Relaxed structures: BAs

Biaxial strain was applied to BAs in the (001) plane. Positive strain is tensile. The atoms and the rest of the lattice relaxed, so that the only stress is the imposed one.

BAs (F-43m), relaxed in PBEsol (GPAW):
{"group": "F-43m", "cell": {"a": 4.774}, "sites": [["As", "4a", 0, 0, 0], ["B", "4d", 0.25, 0.25, 0.75]]}

BAs (F-43m), relaxed in PBE+D4 (VASP):
{"group": "F-43m", "cell": {"a": 4.766}, "sites": [["As", "4a", 0, 0, 0], ["B", "4c", 0.25, 0.25, 0.25]]}

BAs (F-43m), relaxed in SCAN (VASP):
{"group": "F-43m", "cell": {"a": 4.778}, "sites": [["As", "4a", 0, 0, 0], ["B", "4d", 0.25, 0.25, 0.75]]}

BAs (F-43m), -1.5% biaxial strain in the (001) plane, relaxed in PBEsol (GPAW):
{"group": "I-4m2", "cell": {"a": 3.325, "c": 4.812}, "sites": [["As", "2a", 0, 0, 0], ["B", "2d", 0, 0.5, 0.75]]}

BAs (F-43m), -1.5% biaxial strain in the (001) plane, relaxed in PBE+D4 (VASP):
{"group": "I-4m2", "cell": {"a": 3.319, "c": 4.803}, "sites": [["As", "2a", 0, 0, 0], ["B", "2d", 0, 0.5, 0.75]]}

BAs (F-43m), -1.5% biaxial strain in the (001) plane, relaxed in SCAN (VASP):
{"group": "I-4m2", "cell": {"a": 3.328, "c": 4.813}, "sites": [["As", "2a", 0, 0, 0], ["B", "2d", 0, 0.5, 0.75]]}

BAs (F-43m), -1.5% biaxial strain in the (001) plane, relaxed in LDA (CP2K):
{"group": "I-4m2", "cell": {"a": 3.295, "c": 4.765}, "sites": [["As", "2a", 0, 0, 0], ["B", "2d", 0, 0.5, 0.75]]}

BAs (F-43m), +1.5% biaxial strain in the (001) plane, relaxed in PBEsol (GPAW):
{"group": "I-4m2", "cell": {"a": 3.427, "c": 4.736}, "sites": [["As", "2a", 0, 0, 0], ["B", "2c", 0, 0.5, 0.25]]}

BAs (F-43m), +1.5% biaxial strain in the (001) plane, relaxed in PBE+D4 (VASP):
{"group": "I-4m2", "cell": {"a": 3.42, "c": 4.729}, "sites": [["As", "2a", 0, 0, 0], ["B", "2d", 0, 0.5, 0.75]]}

BAs (F-43m), +1.5% biaxial strain in the (001) plane, relaxed in SCAN (VASP):
{"group": "I-4m2", "cell": {"a": 3.429, "c": 4.744}, "sites": [["As", "2a", 0, 0, 0], ["B", "2c", 0, 0.5, 0.25]]}

BAs (F-43m), +1.5% biaxial strain in the (001) plane, relaxed in LDA (CP2K):
{"group": "I-4m2", "cell": {"a": 3.395, "c": 4.696}, "sites": [["As", "2a", 0, 0, 0], ["B", "2d", 0, 0.5, 0.75]]}

BAs (F-43m), +3% biaxial strain in the (001) plane, relaxed in PBEsol (GPAW):
{"group": "I-4m2", "cell": {"a": 3.477, "c": 4.698}, "sites": [["As", "2a", 0, 0, 0], ["B", "2d", 0, 0.5, 0.75]]}

BAs (F-43m), +3% biaxial strain in the (001) plane, relaxed in PBE+D4 (VASP):
{"group": "I-4m2", "cell": {"a": 3.471, "c": 4.692}, "sites": [["As", "2a", 0, 0, 0], ["B", "2d", 0, 0.5, 0.75]]}

BAs (F-43m), +3% biaxial strain in the (001) plane, relaxed in SCAN (VASP):
{"group": "I-4m2", "cell": {"a": 3.48, "c": 4.709}, "sites": [["As", "2a", 0, 0, 0], ["B", "2c", 0, 0.5, 0.25]]}

BAs (F-43m), +3% biaxial strain in the (001) plane, relaxed in LDA (CP2K):
{"group": "I-4m2", "cell": {"a": 3.445, "c": 4.66}, "sites": [["As", "2a", 0, 0, 0], ["B", "2d", 0, 0.5, 0.75]]}

BAs (F-43m), +3% biaxial strain in the (001) plane, other dimensions held, relaxed in PBEsol (GPAW):
{"group": "I-4m2", "cell": {"a": 3.477, "c": 4.774}, "sites": [["As", "2a", 0, 0, 0], ["B", "2d", 0, 0.5, 0.75]]}

BAs (F-43m), +3% biaxial strain in the (001) plane, other dimensions held, relaxed in PBE+D4 (VASP):
{"group": "I-4m2", "cell": {"a": 3.471, "c": 4.766}, "sites": [["As", "2a", 0, 0, 0], ["B", "2d", 0, 0.5, 0.75]]}

BAs (F-43m), +3% biaxial strain in the (001) plane, other dimensions held, relaxed in SCAN (VASP):
{"group": "I-4m2", "cell": {"a": 3.48, "c": 4.778}, "sites": [["As", "2a", 0, 0, 0], ["B", "2c", 0, 0.5, 0.25]]}

BAs (F-43m), +3% biaxial strain in the (001) plane, other dimensions held, relaxed in LDA (CP2K):
{"group": "I-4m2", "cell": {"a": 3.445, "c": 4.73}, "sites": [["As", "2a", 0, 0, 0], ["B", "2d", 0, 0.5, 0.75]]}
